Relaxed structures: Ta3W4

Films of Ta3W4 were cut with (001) or (101) faces. Each has the bulk's composition, and bare surfaces. Indices refer to the conventional cell of the ordered crystal (I4/mmm). On the cubic axes of the simpler crystal in which Ta and W aren't told apart, (001) is of the type {100} and (101) is of the type {710}. The in-plane lattice was held at the bulk's, and all atoms relaxed.

Ta3W4 (I4/mmm), relaxed in PBEsol:
{"group": "I4/mmm", "cell": {"a": 3.19, "c": 22.583}, "sites": [["Ta", "2a", 0, 0, 0], ["Ta", "4e", 0, 0, 0.2877], ["W", "4e", 0, 0, 0.1402], ["W", "4e", 0, 0, 0.4278]]}

The (001) surface of Ta3W4 (I4/mmm), 11.3 Å film, relaxed in r2SCAN:
7
Lattice="3.2048 0 0 0 3.2048 0 0 0 22.5894" pbc="T T F"
Ta 0 0 6.587
W 1.602 1.602 8.083
W 0 0 9.666
Ta 1.602 1.602 11.295
W 0 0 12.923
W 1.602 1.602 14.507
Ta 0 0 16.002

The (001) surface of Ta3W4 (I4/mmm), 11.3 Å film, relaxed in PBEsol:
7
Lattice="3.1895 0 0 0 3.1895 0 0 0 22.5894" pbc="T T F"
Ta 0 0 6.601
W 1.595 1.595 8.1
W 0 0 9.676
Ta 1.595 1.595 11.295
W 0 0 12.914
W 1.595 1.595 14.489
Ta 0 0 15.988

The (101) surface of Ta3W4 (I4/mmm), 9.5 Å film, relaxed in r2SCAN:
21
Lattice="3.2048 0 0 -1.6024 11.4819 0 0 0 22.0187" pbc="T T F"
W 1.602 1.537 6.675
Ta 1.602 4.277 6.936
W 1.602 7.935 7.595
Ta 1.602 11.082 7.778
W 0 2.693 8.379
Ta 0 6.02 8.637
W 0 9.209 9.155
W 1.602 0.936 9.695
Ta 1.602 4.131 10.102
W 1.602 7.419 10.53
Ta 1.602 10.584 11.009
W 0 2.266 11.489
Ta 0 5.555 11.916
W 0 8.749 12.323
W 1.602 0.477 12.864
Ta 1.602 3.665 13.381
W 1.602 6.992 13.639
Ta 1.602 10.085 14.241
W 0 1.75 14.424
Ta 0 5.408 15.083
W 0 8.148 15.344

The (101) surface of Ta3W4 (I4/mmm), 9.5 Å film, relaxed in PBEsol:
21
Lattice="3.1895 0 0 -1.5948 11.4039 0 0 0 22.0187" pbc="T T F"
W 1.595 1.531 6.706
Ta 1.595 4.272 6.956
W 1.595 7.867 7.606
Ta 1.595 11.006 7.797
W 0 2.682 8.403
Ta 0 5.974 8.652
W 0 9.152 9.166
W 1.595 0.929 9.698
Ta 1.595 4.108 10.106
W 1.595 7.364 10.521
Ta 1.595 10.512 11.009
W 0 2.255 11.498
Ta 0 5.512 11.913
W 0 8.69 12.321
W 1.595 0.467 12.853
Ta 1.595 3.645 13.366
W 1.595 6.937 13.616
Ta 1.595 10.018 14.222
W 0 1.753 14.413
Ta 0 5.348 15.063
W 0 8.088 15.313
